Crystal record: CdBiSb (P3m1)

The starting structure is a calculated one from the Alexandria database (agm002053730).

PBEsol: plane-wave DFT (our DFT code), gave the structure
PET-OMat-S: machine-learned potential, relaxed for itself

Computing times, on virtual CPUs of a shared AMD EPYC server
Method | k-points | One run
PBEsol (our DFT code) | 11×11×7 | 40 s on 1 CPU
r2SCAN (VASP) | 11×11×7 | not given
OFR2 (VASP) | 11×11×7 | not given
MS-PBEl (VASP) | 11×11×7 | not given
HSE06 (our DFT code) | 10×10×7 | 2.1 min on 6 CPUs
PET-OMat-S | n/a | under 1 s on 1 CPU
One run is the wall time to compute the 3-atom cell from scratch, at fixed geometry with those k-points, plus any analysis of its bands, orbitals and charges, which differs between methods.

The Fermi velocity is from interpolated bands, which at times puts it 10 to 20% too low. The density of states is a broadened average over interpolated bands, and can be 20% or more from the value at the Fermi level itself.

The crystal is trigonal (P3m1). Its primitive cell in JSON:
{"lattice_angstrom": [[4.2838, 0.0, 0.0], [-2.1419, 3.7098, 0.0], [0.0, 0.0, 5.3924]], "species": ["Cd", "Sb", "Bi"], "fractional": [[0.0, 0.0, 0.0004], [0.6667, 0.3333, 0.6946], [0.3333, 0.6667, 0.3508]]}

Property | PBEsol | PET-OMat-S
Formation energy (eV/atom) | 0.075 | 0.069
Volume per atom (Å³) | 28.57 | 31.31
Bulk modulus (GPa) | 47 | 28
Density of states at E_F (states/eV per atom) | 0.45 | n/a
Shear modulus (GPa) | 18 | 8
Debye temperature from elasticity (K) | 159 | 106
Highest phonon at Γ (cm⁻¹) | 111 | 105
Mean Fermi velocity (10⁵ m/s) | 7.9 | n/a

It has no band gap in PBEsol, and the states at the Fermi level are mainly Bi p and Sb p. It has none in HSE06 either. With 14×14×10 k-points in place of 11×11×7, PBEsol gives a mean Fermi velocity of 8.6 × 10⁵ m/s.

At 0 K, PBEsol finds no imaginary vibration at the zone centre. In PBEsol it is unstable against its elements.